Relaxed structures: YTaN2O

In YTaN2O, a fraction x of the Ta atoms was replaced by Nb. Every composition used one cell of 10 atoms with 2 of these sites, and the atoms and the lattice relaxed.

YTaN2O (Ima2), relaxed in vdW-DF2 (VASP):
{"group": "Ima2", "cell": {"a": 8.008, "b": 5.71, "c": 5.802}, "sites": [["N", "8c", 0.0639, 0.7481, 0.2325], ["O", "4b", 0.25, 0.1201, 0.4742], ["Ta", "4a", 0, 0, 0.507], ["Y", "4b", 0.25, 0.529, 0.5036]]}

YTaN2O (Ima2), relaxed in r2SCAN (VASP):
{"group": "Ima2", "cell": {"a": 7.813, "b": 5.609, "c": 5.671}, "sites": [["N", "8c", 0.0628, 0.7497, 0.7344], ["O", "4b", 0.25, 0.117, 0.4819], ["Ta", "4a", 0, 0, 0.5018], ["Y", "4b", 0.25, 0.528, 0.4972]]}

YTaN2O (Ima2), relaxed in LDA (SIESTA):
{"group": "Ima2", "cell": {"a": 7.703, "b": 5.556, "c": 5.595}, "sites": [["N", "8c", 0.0644, 0.2472, 0.7349], ["O", "4b", 0.25, 0.6177, 0.4912], ["Ta", "4a", 0, 0, 0.9981], ["Y", "4b", 0.25, 0.0276, 0.4907]]}

Y2TaNbN4O2 (C2), relaxed in vdW-DF2 (VASP):
{"group": "C2", "cell": {"a": 9.836, "b": 5.817, "c": 5.721, "beta": 125.48}, "sites": [["N", "4c", 0.0624, 0.2697, 0.8162], ["N", "4c", 0.0661, 0.7686, 0.812], ["Nb", "2a", 0, 0.4874, 0], ["O", "4c", 0.248, 0.0336, 0.6268], ["Ta", "2b", 0, 0.9882, 0.5], ["Y", "4c", 0.2498, 0.4904, 0.7768]]}

Y2TaNbN4O2 (C2), relaxed in r2SCAN (VASP):
{"group": "C2", "cell": {"a": 9.621, "b": 5.682, "c": 5.619, "beta": 125.7}, "sites": [["N", "4c", 0.0614, 0.2682, 0.8126], ["N", "4c", 0.0648, 0.7673, 0.8134], ["Nb", "2a", 0, 0.4915, 0], ["O", "4c", 0.2484, 0.0261, 0.6305], ["Ta", "2b", 0, 0.9924, 0.5], ["Y", "4c", 0.2498, 0.4967, 0.7759]]}

Y2TaNbN4O2 (C2), relaxed in LDA (SIESTA):
{"group": "C2", "cell": {"a": 9.518, "b": 5.595, "c": 5.561, "beta": 125.74}, "sites": [["N", "4c", 0.0644, 0.7329, 0.3182], ["N", "4c", 0.0662, 0.233, 0.3134], ["Nb", "2a", 0, 0.5021, 0], ["O", "4c", 0.2482, 0.9905, 0.8674], ["Ta", "2b", 0, 0.0018, 0.5], ["Y", "4c", 0.2498, 0.4915, 0.7228]]}

YNbN2O (Ima2), relaxed in r2SCAN (VASP):
{"group": "Ima2", "cell": {"a": 7.812, "b": 5.63, "c": 5.694}, "sites": [["N", "8c", 0.0635, 0.7468, 0.2306], ["Nb", "4a", 0, 0, 0.513], ["O", "4b", 0.25, 0.1188, 0.4666], ["Y", "4b", 0.25, 0.5242, 0.5089]]}
